Crystal record: Mn2OSeI2 (Pmm2)

This crystal was modelled from Cr2OSBr2 (Pmm2; itself made from CrSBr by substitution) by replacing S by Se, then replacing Br by I, then replacing Cr by Mn.

Structure relaxed by rev-vdW-DF2 in the program VASP.

Computing times, on virtual CPUs of a shared server
Method | k-points | One run
rev-vdW-DF2 (VASP) | 10×7×4 | 2.1 min on 8 CPUs
One run is the wall time to compute the 6-atom cell from scratch, at fixed geometry with those k-points, plus any analysis of its bands, orbitals and charges, which differs between methods.

A machine-learned potential finds that this structure, once disturbed, distorts and gains at least 89 meV per atom. The density of states is a broadened average over interpolated bands, and can be 20% or more from the value at the Fermi level itself. rev-vdW-DF2 often misses the gap of magnetic compounds like this one. The formation energy's elemental references include the I2 molecule and antiferromagnetic fcc Mn. The spins were started parallel, and another order may lie lower.

The crystal is orthorhombic (Pmm2). Its primitive cell in fractional coordinates:
a, b, c = 3.523, 4.884, 8.595 Å; α, β, γ = 90°, 90°, 90°
O 0 0 0.044
Se 0.5 0.5 0.903
Mn 0.5 0 0.9467
Mn 0 0.5 0.1065
I 0 0 0.6624
I 0.5 0.5 0.3374

Method | Formation energy (eV/atom) | Spin moment per atom (μB) | Volume per atom (Å³) | Density of states at E_F (states/eV per atom)
rev-vdW-DF2 | −0.705 | 1.36 | 24.65 | 0.29

It has no band gap in rev-vdW-DF2, and the states at the Fermi level are mainly Mn d and I p.